Relaxed structures: TaPd5Zn4

Films of TaPd5Zn4 with (110) faces were cut to different thicknesses. Each has the bulk's composition, and bare surfaces. The in-plane lattice was held at the bulk's, and all atoms relaxed.

The (110) surface of TaPd5Zn4 (P4/mmm), 4.0 Å film, relaxed in r2SCAN:
20
Lattice="17.5667 0 0 0 4.0425 0 0 0 15.0071" pbc="T T F"
Zn 7.093 2.021 6.449
Zn 10.474 2.021 6.449
Pd 5.405 0 6.544
Pd 8.783 0 6.548
Pd 12.162 0 6.544
Zn 3.71 2.021 6.468
Zn 13.856 2.021 6.468
Pd 1.954 0 6.551
Pd 15.613 0 6.551
Ta 0 2.021 6.602
Ta 0 0 8.405
Zn 3.71 0 8.539
Zn 13.856 0 8.539
Pd 1.954 2.021 8.456
Pd 5.405 2.021 8.463
Pd 8.783 2.021 8.459
Pd 12.162 2.021 8.463
Pd 15.613 2.021 8.456
Zn 7.093 0 8.558
Zn 10.474 0 8.558

The (110) surface of TaPd5Zn4 (P4/mmm), 4.0 Å film, relaxed in PBEsol:
20
Lattice="17.5338 0 0 0 4.0142 0 0 0 15.0071" pbc="T T F"
Zn 7.075 2.007 6.448
Zn 10.459 2.007 6.448
Zn 3.695 2.007 6.464
Zn 13.839 2.007 6.464
Pd 1.937 0 6.561
Pd 5.387 0 6.558
Pd 8.767 0 6.562
Pd 12.147 0 6.558
Pd 15.596 0 6.561
Ta 0 2.007 6.601
Ta 0 0 8.406
Pd 1.937 2.007 8.446
Pd 5.387 2.007 8.449
Pd 8.767 2.007 8.445
Pd 12.147 2.007 8.449
Pd 15.596 2.007 8.446
Zn 3.695 0 8.543
Zn 13.839 0 8.543
Zn 7.075 0 8.559
Zn 10.459 0 8.559

The (110) surface of TaPd5Zn4 (P4/mmm), 6.0 Å film, relaxed in r2SCAN:
30
Lattice="17.5667 0 0 0 4.0425 0 0 0 17.0142" pbc="T T F"
Zn 3.682 2.021 6.404
Zn 13.884 2.021 6.404
Pd 1.96 0 6.537
Pd 5.39 0 6.547
Pd 12.177 0 6.547
Pd 15.607 0 6.537
Zn 7.081 2.021 6.461
Zn 10.486 2.021 6.461
Pd 8.783 0 6.57
Ta 0 2.021 6.674
Ta 0 0 8.507
Zn 3.68 0 8.507
Zn 7.071 0 8.507
Zn 10.495 0 8.507
Zn 13.887 0 8.507
Pd 1.984 2.021 8.507
Pd 5.326 2.021 8.507
Pd 8.783 2.021 8.507
Pd 12.241 2.021 8.507
Pd 15.583 2.021 8.507
Ta 0 2.021 10.34
Pd 8.783 0 10.445
Pd 1.96 0 10.477
Pd 5.39 0 10.468
Pd 12.177 0 10.468
Pd 15.607 0 10.477
Zn 3.682 2.021 10.61
Zn 7.081 2.021 10.553
Zn 10.486 2.021 10.553
Zn 13.884 2.021 10.61

The (110) surface of TaPd5Zn4 (P4/mmm), 6.0 Å film, relaxed in PBEsol:
30
Lattice="17.5338 0 0 0 4.0142 0 0 0 17.0142" pbc="T T F"
Zn 3.665 2.007 6.418
Zn 13.868 2.007 6.418
Pd 1.945 0 6.55
Pd 15.589 0 6.55
Zn 7.063 2.007 6.473
Zn 10.471 2.007 6.473
Pd 5.369 0 6.565
Pd 8.767 0 6.587
Pd 12.165 0 6.565
Ta 0 2.007 6.661
Ta 0 0 8.507
Zn 3.661 0 8.507
Zn 7.053 0 8.507
Zn 10.48 0 8.507
Zn 13.873 0 8.507
Pd 1.955 2.007 8.507
Pd 5.313 2.007 8.507
Pd 8.767 2.007 8.507
Pd 12.221 2.007 8.507
Pd 15.579 2.007 8.507
Pd 5.369 0 10.449
Pd 8.767 0 10.427
Pd 12.165 0 10.449
Ta 0 2.007 10.354
Pd 1.945 0 10.465
Pd 15.589 0 10.465
Zn 7.063 2.007 10.541
Zn 10.471 2.007 10.541
Zn 3.665 2.007 10.596
Zn 13.868 2.007 10.596

The (110) surface of TaPd5Zn4 (P4/mmm), 8.0 Å film, relaxed in r2SCAN:
40
Lattice="17.5667 0 0 0 4.0425 0 0 0 19.0213" pbc="T T F"
Zn 3.664 2.021 6.383
Zn 13.902 2.021 6.383
Pd 1.925 0 6.53
Pd 5.375 0 6.513
Pd 8.783 0 6.542
Pd 12.192 0 6.513
Pd 15.642 0 6.53
Zn 7.071 2.021 6.462
Zn 10.495 2.021 6.462
Ta 0 2.021 6.697
Zn 3.687 0 8.461
Zn 7.067 0 8.488
Zn 10.499 0 8.488
Zn 13.88 0 8.461
Pd 2.008 2.021 8.497
Pd 5.355 2.021 8.504
Pd 8.783 2.021 8.518
Pd 12.212 2.021 8.504
Pd 15.559 2.021 8.497
Ta 0 0 8.554
Pd 2.008 0 10.525
Pd 5.355 0 10.517
Pd 8.783 0 10.503
Pd 12.212 0 10.517
Pd 15.559 0 10.525
Ta 0 2.021 10.468
Zn 7.067 2.021 10.533
Zn 10.499 2.021 10.533
Zn 3.687 2.021 10.56
Zn 13.88 2.021 10.56
Ta 0 0 12.324
Pd 1.925 2.021 12.491
Pd 5.375 2.021 12.509
Pd 8.783 2.021 12.48
Pd 12.192 2.021 12.509
Pd 15.642 2.021 12.491
Zn 3.664 0 12.639
Zn 7.071 0 12.559
Zn 10.495 0 12.559
Zn 13.902 0 12.639

The (110) surface of TaPd5Zn4 (P4/mmm), 8.0 Å film, relaxed in PBEsol:
40
Lattice="17.5338 0 0 0 4.0142 0 0 0 19.0213" pbc="T T F"
Zn 3.652 2.007 6.398
Zn 13.882 2.007 6.398
Pd 1.913 0 6.549
Pd 5.358 0 6.542
Pd 12.176 0 6.542
Pd 15.621 0 6.549
Zn 7.056 2.007 6.48
Zn 10.478 2.007 6.48
Pd 8.767 0 6.571
Ta 0 2.007 6.685
Zn 3.667 0 8.474
Zn 7.05 0 8.499
Zn 10.484 0 8.499
Zn 13.866 0 8.474
Pd 1.979 2.007 8.501
Pd 5.337 2.007 8.513
Pd 8.767 2.007 8.526
Pd 12.197 2.007 8.513
Pd 15.554 2.007 8.501
Ta 0 0 8.555
Pd 1.979 0 10.52
Pd 5.337 0 10.509
Pd 8.767 0 10.495
Pd 12.197 0 10.509
Pd 15.554 0 10.52
Ta 0 2.007 10.466
Zn 3.667 2.007 10.548
Zn 7.05 2.007 10.522
Zn 10.484 2.007 10.522
Zn 13.866 2.007 10.548
Ta 0 0 12.336
Zn 7.056 0 12.541
Zn 10.478 0 12.541
Pd 1.913 2.007 12.472
Pd 5.358 2.007 12.479
Pd 8.767 2.007 12.45
Pd 12.176 2.007 12.479
Pd 15.621 2.007 12.472
Zn 3.652 0 12.623
Zn 13.882 0 12.623
